LuAgSSe (I41md)

The starting structure is that of LuAgS2 (I4_1/amd), with half of the S replaced by Se in one ordered arrangement.

Method
The geometry is from r2SCAN (our DFT code, 500 eV cutoff) under symmetry constraints. Single-point runs followed with the hybrid HSE06@PBE (GPAW). Values from PBE (our DFT code) follow a separate relaxation.

Computing times, on virtual CPUs of a shared Intel Xeon (Granite Rapids) server
Method | k-points | One run
r2SCAN (our DFT code) | 7×7×7 | 2.5 min on 2 CPUs
r2SCAN (VASP) | 7×7×7 | not given
PBE (our DFT code) | 7×7×7 | 2.9 min on 1 CPU
r2SCAN+D3(BJ) (VASP) | 7×7×7 | not given
HSE06@PBE (GPAW) | 4×4×4 | not given
One run is the wall time to compute the 8-atom cell from scratch, at fixed geometry with those k-points, plus any analysis of its bands, orbitals and charges, which differs between methods.

A machine-learned potential finds that this structure, once disturbed, distorts and gains at least 8 meV per atom. The formation energy's elemental references include the S8 molecule.

Structure
The crystal is tetragonal (I41md). Its primitive cell in extended XYZ format, in Å:
8
Lattice="0 -5.4582 0 -5.4582 0 0 2.7291 -2.7291 -5.9934" pbc="T T T"
S 0 -5.458 -0.131
S -2.729 -5.458 -3.128
Se 0 -5.458 -5.616
Se 0 -2.729 -2.619
Ag -2.729 -2.729 -3.425
Ag -2.729 -5.458 -0.428
Lu 0 -5.458 -2.814
Lu -2.729 -5.458 -5.811

Properties
Band gap (eV): r2SCAN gives 1.26, HSE06@PBE gives 1.72, PBE gives 0.75
Formation energy (eV/atom): r2SCAN gives −1.417, PBE gives −1.182
Volume per atom (Å³): r2SCAN gives 22.32, PBE gives 22.74
Harmonic-mean electron mass (m_e): r2SCAN gives 0.240, PBE gives 0.198
Harmonic-mean hole mass (m_e): r2SCAN gives 0.53, PBE gives 0.54

In r2SCAN the gap is indirect; the valence edge is mainly S p, Se p and Ag d.

Stability
At 0 K, the machine-learned potential PET-MAD-S 1.6 finds no imaginary vibration in a supercell of 64 atoms.